Relaxed structures: Na9Ga4

Biaxial strain was applied to Na9Ga4 in the (001) plane. Positive strain is tensile. The atoms and the rest of the lattice relaxed, so that the only stress is the imposed one.

Na9Ga4 (Cmcm), +1% biaxial strain in the (001) plane, relaxed in r2SCAN:
{"group": "Cmcm", "cell": {"a": 5.393, "b": 9.345, "c": 27.165}, "sites": [["Ga", "8f", 0, 0.1677, 0.206], ["Ga", "8f", 0, 0.4998, 0.5454], ["Na", "4c", 0, 0.1657, 0.75], ["Na", "8f", 0, 0.1656, 0.6349], ["Na", "8f", 0, 0.1665, 0.5179], ["Na", "8f", 0, 0.1674, 0.0952], ["Na", "8f", 0, 0.499, 0.6837]]}

Na9Ga4 (Cmcm), +1% biaxial strain in the (001) plane, relaxed in PBEsol:
{"group": "Cmcm", "cell": {"a": 5.383, "b": 9.328, "c": 27.234}, "sites": [["Ga", "8f", 0, 0.1678, 0.2055], ["Ga", "8f", 0, 0.4997, 0.5461], ["Na", "4c", 0, 0.1656, 0.75], ["Na", "8f", 0, 0.1656, 0.6353], ["Na", "8f", 0, 0.1665, 0.5187], ["Na", "8f", 0, 0.1674, 0.095], ["Na", "8f", 0, 0.4989, 0.6834]]}

Na9Ga4 (Cmcm), +2% biaxial strain in the (001) plane, relaxed in r2SCAN:
{"group": "Cmcm", "cell": {"a": 5.446, "b": 9.437, "c": 27.135}, "sites": [["Ga", "8f", 0, 0.1677, 0.706], ["Ga", "8f", 0, 0.4997, 0.0455], ["Na", "4c", 0, 0.1657, 0.25], ["Na", "8f", 0, 0.1656, 0.1349], ["Na", "8f", 0, 0.1665, 0.018], ["Na", "8f", 0, 0.1675, 0.5953], ["Na", "8f", 0, 0.499, 0.1832]]}

Na9Ga4 (Cmcm), +2% biaxial strain in the (001) plane, relaxed in PBEsol:
{"group": "Cmcm", "cell": {"a": 5.436, "b": 9.421, "c": 27.206}, "sites": [["Ga", "8f", 0, 0.1678, 0.2055], ["Ga", "8f", 0, 0.4997, 0.5461], ["Na", "4c", 0, 0.1656, 0.75], ["Na", "8f", 0, 0.1656, 0.6353], ["Na", "8f", 0, 0.1665, 0.5187], ["Na", "8f", 0, 0.1674, 0.0952], ["Na", "8f", 0, 0.4989, 0.683]]}

Na9Ga4 (Cmcm), +3% biaxial strain in the (001) plane, relaxed in r2SCAN (doubtful):
{"group": "Cmcm", "cell": {"a": 5.5, "b": 9.53, "c": 27.115}, "sites": [["Ga", "8f", 0, 0.1677, 0.706], ["Ga", "8f", 0, 0.4997, 0.0455], ["Na", "4c", 0, 0.1656, 0.25], ["Na", "8f", 0, 0.1656, 0.1349], ["Na", "8f", 0, 0.1665, 0.0181], ["Na", "8f", 0, 0.1675, 0.5955], ["Na", "8f", 0, 0.4989, 0.1827]]}

Na9Ga4 (Cmcm), +3% biaxial strain in the (001) plane, relaxed in PBEsol:
{"group": "Cmcm", "cell": {"a": 5.49, "b": 9.513, "c": 27.184}, "sites": [["Ga", "8f", 0, 0.1678, 0.7055], ["Ga", "8f", 0, 0.4997, 0.0461], ["Na", "4c", 0, 0.1655, 0.25], ["Na", "8f", 0, 0.1656, 0.1353], ["Na", "8f", 0, 0.1665, 0.0187], ["Na", "8f", 0, 0.1675, 0.5953], ["Na", "8f", 0, 0.4989, 0.1826]]}

Na9Ga4 (Cmcm), +3% biaxial strain in the (001) plane, other dimensions held, relaxed in r2SCAN:
{"group": "Cmcm", "cell": {"a": 5.5, "b": 9.53, "c": 27.206}, "sites": [["Ga", "8f", 0, 0.1677, 0.7061], ["Ga", "8f", 0, 0.4997, 0.0453], ["Na", "4c", 0, 0.1656, 0.25], ["Na", "8f", 0, 0.1655, 0.135], ["Na", "8f", 0, 0.1665, 0.018], ["Na", "8f", 0, 0.1675, 0.5956], ["Na", "8f", 0, 0.4989, 0.183]]}

Na9Ga4 (Cmcm), +3% biaxial strain in the (001) plane, other dimensions held, relaxed in PBEsol:
{"group": "Cmcm", "cell": {"a": 5.49, "b": 9.513, "c": 27.273}, "sites": [["Ga", "8f", 0, 0.1678, 0.7056], ["Ga", "8f", 0, 0.4997, 0.046], ["Na", "4c", 0, 0.1655, 0.25], ["Na", "8f", 0, 0.1655, 0.1353], ["Na", "8f", 0, 0.1665, 0.0187], ["Na", "8f", 0, 0.1675, 0.5954], ["Na", "8f", 0, 0.4989, 0.1828]]}
